Relaxed structures: InAlAsSb

One point defect at a time was put into InAlAsSb: Al vacancy; Sb-on-Al antisite; H interstitial. The perfect cell has 28 atoms. Its lattice was held, and the atoms relaxed.

InAlAsSb (R3m), relaxed in PBEsol (VASP):
{"group": "R3m", "cell": {"a": 3.885, "c": 20.945}, "sites": [["Al", "3a", 0, 0, 0.9888], ["As", "3a", 0, 0, 0.2608], ["In", "3a", 0, 0, 0.5081], ["Sb", "3a", 0, 0, 0.7423]]}

A neutral Al vacancy in InAlAsSb (R3m), 28-atom cell, relaxed in PBEsol (VASP):
{"group": "R3", "cell": {"a": 10.279, "c": 20.945}, "sites": [["Al", "9b", 0.0449, 0.8037, 0.6569], ["Al", "9b", 0.1501, 0.4278, 0.9876], ["As", "3a", 0, 0, 0.2596], ["As", "9b", 0.0457, 0.8039, 0.9238], ["As", "9b", 0.1386, 0.4293, 0.2656], ["In", "3a", 0, 0, 0.5126], ["In", "9b", 0.0478, 0.8033, 0.1779], ["In", "9b", 0.1351, 0.4301, 0.508], ["Sb", "3a", 0, 0, 0.7423], ["Sb", "9b", 0.0534, 0.8166, 0.4108], ["Sb", "9b", 0.1754, 0.4783, 0.735]]}

A neutral Sb-on-Al antisite in InAlAsSb (R3m), 28-atom cell, relaxed in PBEsol (VASP):
{"group": "R3", "cell": {"a": 10.279, "c": 20.945}, "sites": [["Al", "9b", 0.0454, 0.8113, 0.6539], ["Al", "9b", 0.1389, 0.4342, 0.9881], ["As", "3a", 0, 0, 0.2595], ["As", "9b", 0.0543, 0.8028, 0.9262], ["As", "9b", 0.1441, 0.4315, 0.2581], ["In", "3a", 0, 0, 0.5046], ["In", "9b", 0.0506, 0.8155, 0.1723], ["In", "9b", 0.1558, 0.4311, 0.512], ["Sb", "3a", 0, 0, 0.0017], ["Sb", "3a", 0, 0, 0.7423], ["Sb", "9b", 0.0447, 0.8045, 0.4076], ["Sb", "9b", 0.1216, 0.4031, 0.7457]]}

A neutral H interstitial in InAlAsSb (R3m), 28-atom cell, relaxed in PBEsol (VASP):
29
Lattice="-3.8852 -4.4863 -6.9818 5.8278 -1.1216 -6.9818 1.9426 -5.6078 6.9818" pbc="T T T"
As 1.975 -5.643 -8.468
Al 0.025 -4.513 -7.213
Al 3.907 -4.518 -7.178
Al 1.998 -7.856 -7.114
Sb -1.889 -3.331 -5.407
Sb 2 -10.148 -5.324
Sb 0.047 -6.688 -5.35
Sb 3.937 -6.718 -5.32
Sb 1.972 -3.525 -5.316
Sb 5.807 -3.374 -5.327
In 0.005 -8.984 -3.318
In 3.92 -9.005 -3.295
In -1.936 -5.594 -3.319
In 0.024 -2.27 -3.301
In 1.983 -5.643 -3.209
In 3.878 -2.268 -3.248
In 5.707 -5.532 -3.106
As 1.983 -7.858 -1.464
As 5.884 -7.892 -1.477
As -1.923 -7.841 -1.491
As 0.008 -4.473 -1.512
As 1.946 -1.115 -1.5
As 3.868 -4.5 -1.286
Al 3.976 -6.814 -0.215
Al 0.013 -6.717 -0.241
Al 1.892 -3.312 -0.161
H 3.022 -6.731 1.301
Sb 1.666 -5.451 1.711
Al 1.967 -5.593 6.786
